Relaxed structures: BaCd2CTe

In BaCd2CTe, one Te atom in 6 was replaced by Br, Sb or I. All runs used one cell of 30 atoms, in which the atoms and the lattice relaxed.

BaCd2CTe (P3m1), relaxed in PBE (Quantum ESPRESSO):
{"group": "P3m1", "cell": {"a": 4.385, "c": 7.991}, "sites": [["Ba", "1b", "1/3", "2/3", 0.9305], ["C", "1c", "2/3", "1/3", 0.728], ["Cd", "1a", 0, 0, 0.6577], ["Cd", "1c", "2/3", "1/3", 0.4385], ["Te", "1a", 0, 0, 0.2453]]}

Br substituting for Te in BaCd2CTe (P3m1), 1 in 6, spin-polarized, relaxed in PBE (Quantum ESPRESSO):
{"group": "P31m", "cell": {"a": 7.552, "c": 16.236}, "sites": [["Ba", "3c", 0, 0.3263, 0.0318], ["Ba", "3c", 0, 0.3348, 0.5385], ["Br", "1a", 0, 0, 0.4116], ["C", "3c", 0, 0.6642, 0.1327], ["C", "3c", 0, 0.6672, 0.638], ["Cd", "1a", 0, 0, 0.1782], ["Cd", "1a", 0, 0, 0.672], ["Cd", "2b", "1/3", "2/3", 0.1635], ["Cd", "2b", "1/3", "2/3", 0.6731], ["Cd", "3c", 0, 0.6581, 0.274], ["Cd", "3c", 0, 0.6658, 0.7807], ["Te", "1a", 0, 0, 0.8756], ["Te", "2b", "1/3", "2/3", 0.3742], ["Te", "2b", "1/3", "2/3", 0.8769]]}

Sb substituting for Te in BaCd2CTe (P3m1), 1 in 6, spin-polarized, relaxed in PBE (Quantum ESPRESSO):
{"group": "P31m", "cell": {"a": 7.585, "c": 15.955}, "sites": [["Ba", "3c", 0, 0.3314, 0.0354], ["Ba", "3c", 0, 0.3322, 0.5315], ["C", "3c", 0, 0.6621, 0.1365], ["C", "3c", 0, 0.6662, 0.6357], ["Cd", "1a", 0, 0, 0.1758], ["Cd", "1a", 0, 0, 0.6702], ["Cd", "2b", "1/3", "2/3", 0.1736], ["Cd", "2b", "1/3", "2/3", 0.6696], ["Cd", "3c", 0, 0.6657, 0.7806], ["Cd", "3c", 0, 0.6769, 0.2827], ["Sb", "1a", 0, 0, 0.3756], ["Te", "1a", 0, 0, 0.8766], ["Te", "2b", "1/3", "2/3", 0.3767], ["Te", "2b", "1/3", "2/3", 0.8775]]}

I substituting for Te in BaCd2CTe (P3m1), 1 in 6, spin-polarized, relaxed in PBE (Quantum ESPRESSO):
{"group": "P31m", "cell": {"a": 7.598, "c": 16.275}, "sites": [["Ba", "3c", 0, 0.3286, 0.0304], ["Ba", "3c", 0, 0.3398, 0.5417], ["C", "3c", 0, 0.6674, 0.1344], ["C", "3c", 0, 0.6676, 0.6395], ["Cd", "1a", 0, 0, 0.1726], ["Cd", "1a", 0, 0, 0.671], ["Cd", "2b", "1/3", "2/3", 0.1607], ["Cd", "2b", "1/3", "2/3", 0.6757], ["Cd", "3c", 0, 0.6411, 0.2734], ["Cd", "3c", 0, 0.6685, 0.7817], ["I", "1a", 0, 0, 0.3942], ["Te", "1a", 0, 0, 0.8775], ["Te", "2b", "1/3", "2/3", 0.3766], ["Te", "2b", "1/3", "2/3", 0.8775]]}
